Relaxed structures: Al2S3

Biaxial strain was applied to Al2S3 in the (0001) plane. Positive strain is tensile. The atoms and the rest of the lattice relaxed, so that the only stress is the imposed one.

Al2S3 (P61), -1% biaxial strain in the (0001) plane, relaxed in PBE:
{"group": "P6_1", "cell": {"a": 6.559, "c": 17.438}, "sites": [["Al", "6a", 0.009, 0.3559, 0.3833], ["Al", "6a", 0.0105, 0.305, 0.0171], ["S", "6a", 0.0064, 0.6597, 0.0142], ["S", "6a", 0.0447, 0.7152, 0.3756], ["S", "6a", 0.052, 0.3535, 0.1604]]}

Al2S3 (P61), +1% biaxial strain in the (0001) plane, relaxed in PBE:
{"group": "P6_1", "cell": {"a": 6.692, "c": 17.216}, "sites": [["Al", "6a", 0.0065, 0.3534, 0.383], ["Al", "6a", 0.0112, 0.3086, 0.0172], ["S", "6a", 0.0139, 0.6624, 0.0155], ["S", "6a", 0.0331, 0.703, 0.374], ["S", "6a", 0.0485, 0.3456, 0.161]]}

Al2S3 (P61), +2% biaxial strain in the (0001) plane, relaxed in PBE:
{"group": "P6_1", "cell": {"a": 6.758, "c": 17.107}, "sites": [["Al", "6a", 0.0051, 0.3522, 0.3829], ["Al", "6a", 0.0117, 0.3104, 0.0171], ["S", "6a", 0.018, 0.6639, 0.0162], ["S", "6a", 0.0271, 0.6968, 0.3733], ["S", "6a", 0.0469, 0.3417, 0.1613]]}

Al2S3 (P61), +2% biaxial strain in the (0001) plane, other dimensions held, relaxed in PBE:
{"group": "P6_1", "cell": {"a": 6.758, "c": 17.324}, "sites": [["Al", "6a", 0.0044, 0.3546, 0.3834], ["Al", "6a", 0.0147, 0.3093, 0.0171], ["S", "6a", 0.0225, 0.6636, 0.0153], ["S", "6a", 0.0273, 0.7, 0.3747], ["S", "6a", 0.0512, 0.3431, 0.1602]]}
